Crystal record: Ir2Co2PdAl5 (C2/m)

Ir2Co2PdAl5 was derived from Ir2Co2PtAl5 (C2/m; itself made from IrAl by substitution) by replacing Pt by Pd.

Method
PBEsol: plane-wave DFT (GPAW), gave the structure
PET-OMat-S: machine-learned potential, relaxed for itself
r2SCAN: meta-GGA DFT (VASP), at the PBEsol geometry

Computing times, on virtual CPUs of a shared Intel Xeon server
Method | k-points | One run
PBEsol (GPAW) | 9×9×7 | 8.3 min on 8 CPUs
r2SCAN (VASP) | 9×9×7 | not given
MS1 (VASP) | 9×9×7 | not given
PET-OMat-S | n/a | under 1 s on 1 CPU
PBEsol+DMFT (w2dynamics) | 8×8×8 | not given
One run is the wall time to compute the 10-atom cell from scratch, at fixed geometry with those k-points, plus any analysis of its bands, orbitals and charges, which differs between methods. DMFT's k-points and times are for primitive cells, which can have fewer atoms, and one run covers its bands and all the iterations of its loop.

The spins were started parallel, and another order may lie lower.

Structure
The crystal is monoclinic (C2/m). Its primitive cell in JSON:
{"lattice_angstrom": [[6.236, -2.0889, -0.0059], [6.236, 2.0889, -0.0059], [-1.3903, 0.0, 4.9354]], "species": ["Al", "Al", "Al", "Al", "Al", "Co", "Co", "Ir", "Ir", "Pd"], "fractional": [[0.7011, 0.7011, 0.8111], [0.2989, 0.2989, 0.1889], [0.9031, 0.9031, 0.6112], [0.5, 0.5, 0.0], [0.0969, 0.0969, 0.3888], [0.1001, 0.1001, 0.9048], [0.8999, 0.8999, 0.0952], [0.7015, 0.7015, 0.3008], [0.2985, 0.2985, 0.6992], [0.5, 0.5, 0.5]]}

Properties
Property | Method and value
Formation energy (eV/atom) | PBEsol gives −0.744, PET-OMat-S gives −0.761
Spin moment per atom (μB) | PBEsol gives 0.12, r2SCAN gives 0.18
Volume per atom (Å³) | PBEsol gives 12.85, PET-OMat-S gives 13.16
Bulk modulus (GPa) | PET-OMat-S gives 182

It has no band gap in PBEsol. Dynamical mean-field theory (PBEsol+DMFT in w2dynamics; U = 7.3 eV and J = 0.88 eV on Co d; U = 5.1 eV and J = 0.7 eV on Pd d) describes the paramagnet at 600 K. Such results depend on U and J. The paramagnet is a Fermi liquid. It has a mass enhancement of 1.5 and no large unscreened d moment.

Stability
At 0 K, PET-OMat-S finds no imaginary vibration in a supercell of 80 atoms.